Relaxed structures: HfTiCo2Cu2Al2

One point defect at a time was put into HfTiCo2Cu2Al2: Al vacancy (14-fold site); Ti-on-Cu antisite; Hf vacancy. The perfect cell has 32 atoms. Its lattice was held, and the atoms relaxed.

HfTiCo2Cu2Al2 (P-4m2), relaxed in r2SCAN:
{"group": "P-4m2", "cell": {"a": 4.216, "c": 6.011}, "sites": [["Al", "1b", 0.5, 0.5, 0], ["Al", "1d", 0, 0, 0.5], ["Co", "2g", 0, 0.5, 0.2638], ["Cu", "2g", 0, 0.5, 0.735], ["Hf", "1a", 0, 0, 0], ["Ti", "1c", 0.5, 0.5, 0.5]]}

HfTiCo2Cu2Al2 (P-4m2), relaxed in PBEsol:
{"group": "P-4m2", "cell": {"a": 4.202, "c": 5.989}, "sites": [["Al", "1b", 0.5, 0.5, 0], ["Al", "1d", 0, 0, 0.5], ["Co", "2g", 0, 0.5, 0.2638], ["Cu", "2g", 0, 0.5, 0.7351], ["Hf", "1a", 0, 0, 0], ["Ti", "1c", 0.5, 0.5, 0.5]]}

A neutral Al vacancy (14-fold site) in HfTiCo2Cu2Al2 (P-4m2), 32-atom cell, relaxed in r2SCAN:
{"group": "I-4m2", "cell": {"a": 8.432, "c": 12.021}, "sites": [["Al", "2b", 0, 0, 0.5], ["Al", "4f", 0, 0.5, 0.0011], ["Al", "8h", 0.2499, 0.2501, 0.75], ["Co", "8i", 0, 0.2521, 0.3743], ["Co", "8i", 0, 0.2551, 0.8587], ["Cu", "8i", 0, 0.2495, 0.1417], ["Cu", "8i", 0, 0.2498, 0.6219], ["Hf", "8g", 0.2356, 0.2356, 0], ["Ti", "2c", 0, 0.5, 0.25], ["Ti", "2d", 0, 0.5, 0.75], ["Ti", "4e", 0, 0, 0.2562]]}

A neutral Al vacancy (14-fold site) in HfTiCo2Cu2Al2 (P-4m2), 32-atom cell, relaxed in PBEsol:
{"group": "I-4m2", "cell": {"a": 8.403, "c": 11.979}, "sites": [["Al", "2c", 0, 0.5, 0.25], ["Al", "4e", 0, 0, 0.2489], ["Al", "8g", 0.2496, 0.2496, 0.5], ["Co", "8i", 0, 0.2454, 0.6086], ["Co", "8i", 0, 0.2477, 0.1244], ["Cu", "8i", 0, 0.2499, 0.3715], ["Cu", "8i", 0, 0.2515, 0.8917], ["Hf", "8h", 0.2351, 0.2649, 0.75], ["Ti", "2a", 0, 0, 0], ["Ti", "2b", 0, 0, 0.5], ["Ti", "4f", 0, 0.5, 0.0071]]}

A neutral Ti-on-Cu antisite in HfTiCo2Cu2Al2 (P-4m2), 32-atom cell, relaxed in r2SCAN:
32
Lattice="0 8.4325 0 -8.4325 0 0 4.2162 4.2162 6.0107" pbc="T T T"
Hf -4.216 0.046 0.031
Hf -4.216 4.17 0.031
Al -6.364 6.324 0.045
Al -2.068 6.324 0.045
Co -4.216 6.324 1.529
Co -4.216 2.108 1.591
Co 0 2.108 1.608
Cu -6.341 4.226 1.596
Cu -2.092 4.226 1.596
Co 0 6.324 1.556
Cu -6.341 8.423 1.596
Cu -2.092 8.423 1.596
Ti -6.301 2.108 2.996
Ti -2.131 2.108 2.996
Al -4.216 4.226 3.013
Al 0 4.274 2.97
Ti -6.315 6.324 3.008
Ti -2.117 6.324 3.008
Al -4.216 8.423 3.013
Al 0 8.375 2.97
Co -2.081 4.204 4.426
Co 2.081 4.204 4.426
Cu -4.216 6.324 4.381
Cu 0 6.324 4.393
Co -2.081 8.445 4.426
Co 2.081 8.445 4.426
Cu -4.216 10.541 4.449
Ti 0 10.541 4.46
Hf -4.216 4.241 5.994
Al -2.128 6.324 5.999
Al 2.128 6.324 5.999
Hf -4.216 8.408 5.994

A neutral Ti-on-Cu antisite in HfTiCo2Cu2Al2 (P-4m2), 32-atom cell, relaxed in PBEsol:
32
Lattice="0 8.403 0 -8.403 0 0 4.2015 4.2015 5.9894" pbc="T T T"
Hf -4.202 0.039 0.026
Hf -4.202 4.162 0.026
Al -6.342 6.302 0.044
Al -2.061 6.302 0.044
Co -4.202 6.302 1.528
Co -4.202 2.101 1.583
Co 0 2.101 1.596
Cu -6.316 4.207 1.59
Cu -2.087 4.207 1.59
Co 0 6.302 1.553
Cu -6.316 8.398 1.59
Cu -2.087 8.398 1.59
Ti -6.289 2.101 2.992
Ti -2.114 2.101 2.992
Al -4.202 4.211 3.001
Al 0 4.257 2.961
Ti -6.296 6.302 2.994
Ti -2.107 6.302 2.994
Al 0 8.348 2.961
Al -4.202 8.394 3.001
Co -2.077 4.192 4.411
Co 2.077 4.192 4.411
Cu -4.202 6.302 4.37
Cu 0 6.302 4.382
Co -2.077 8.413 4.411
Co 2.077 8.413 4.411
Cu -4.201 10.504 4.427
Ti 0 10.504 4.447
Hf -4.201 4.222 5.974
Al -2.119 6.302 5.977
Al 2.119 6.302 5.977
Hf -4.201 8.383 5.974

A neutral Hf vacancy in HfTiCo2Cu2Al2 (P-4m2), 32-atom cell, spin-polarized, relaxed in r2SCAN (doubtful):
{"group": "I-4m2", "cell": {"a": 8.432, "c": 12.021}, "sites": [["Al", "2c", 0, 0.5, 0.25], ["Al", "2d", 0, 0.5, 0.75], ["Al", "4e", 0, 0, 0.2501], ["Al", "8g", 0.2457, 0.2457, 0.5], ["Co", "8i", 0, 0.2438, 0.6311], ["Co", "8i", 0, 0.2549, 0.1305], ["Cu", "8i", 0, 0.1624, 0.9205], ["Cu", "8i", 0, 0.2526, 0.3674], ["Hf", "2b", 0, 0, 0.5], ["Hf", "4f", 0, 0.5, 0.5141], ["Ti", "8h", 0.2356, 0.2644, 0.75]]}

A neutral Hf vacancy in HfTiCo2Cu2Al2 (P-4m2), 32-atom cell, spin-polarized, relaxed in PBEsol:
{"group": "I-4m2", "cell": {"a": 8.403, "c": 11.979}, "sites": [["Al", "2c", 0, 0.5, 0.25], ["Al", "2d", 0, 0.5, 0.75], ["Al", "4e", 0, 0, 0.249], ["Al", "8g", 0.2455, 0.2455, 0.5], ["Co", "8i", 0, 0.2437, 0.6315], ["Co", "8i", 0, 0.257, 0.1312], ["Cu", "8i", 0, 0.1581, 0.9231], ["Cu", "8i", 0, 0.2526, 0.366], ["Hf", "2b", 0, 0, 0.5], ["Hf", "4f", 0, 0.5, 0.513], ["Ti", "8h", 0.2363, 0.2637, 0.75]]}
